Computed properties of NiAuCo2In2 (P3m1)

NiAuCo2In2 was built from NiAuCu2In2 (P3m1; itself made from Cu2In by substitution) by replacing Cu by Co.

How was it computed?
GPAW relaxed the cell in PBEsol, with GPAW's PBE PAW data sets, plane waves to 650 eV, Gaussian smearing of 0.1 eV. That geometry also served for rSCAN (VASP). A copy was also relaxed with the machine-learned potential SevenNet-0.

Computing times, on virtual CPUs of a shared server
Method | k-points | One run
PBEsol (GPAW) | 10×10×7 | 2.3 min on 8 CPUs
rSCAN (VASP) | 10×10×7 | not given
SevenNet-0 | n/a | under 1 s on 1 CPU
One run is the wall time to compute the 6-atom cell from scratch, at fixed geometry with those k-points, plus any analysis of its bands, orbitals and charges, which differs between methods.

The density of states is a broadened average over interpolated bands, and can be 20% or more from the value at the Fermi level itself. Bulk NiAuCo2In2 was computed with parallel spins. At its relaxed geometry under PBEsol, the lower of two antiparallel starts ends within 15 meV per magnetic atom, so the true order is left open.

Where are the atoms?
data_NiAuCo2In2
_symmetry_space_group_name_H-M 'P3m1'
_symmetry_Int_Tables_number 156
_cell_length_a 4.322
_cell_length_b 4.322
_cell_length_c 5.321
_cell_angle_alpha 90
_cell_angle_beta 90
_cell_angle_gamma 120
loop_
_atom_site_label
_atom_site_fract_x
_atom_site_fract_y
_atom_site_fract_z
Ni1 0.6667 0.3333 0.1825
Co1 0 0 0.5022
Co2 0.3333 0.6667 0.815
In1 0.6667 0.3333 0.6823
In2 0.3333 0.6667 0.3162
Au1 0 0 0.0017

What does the calculation predict?
Method | Formation energy (eV/atom) | Spin moment per atom (μB) | Volume per atom (Å³) | Density of states at E_F (states/eV per atom)
PBEsol | 0.049 | 0.28 | 14.35 | 0.86
SevenNet-0 | 0.089 | n/a | 15.18 | n/a
rSCAN | n/a | 0.42 | n/a | 0.62

It has no band gap in PBEsol, and the states at the Fermi level are mainly Co d.

What is known of its stability?
At 0 K, SevenNet-0 finds almost no stiffness against one strain. In PBEsol it is unstable against its elements.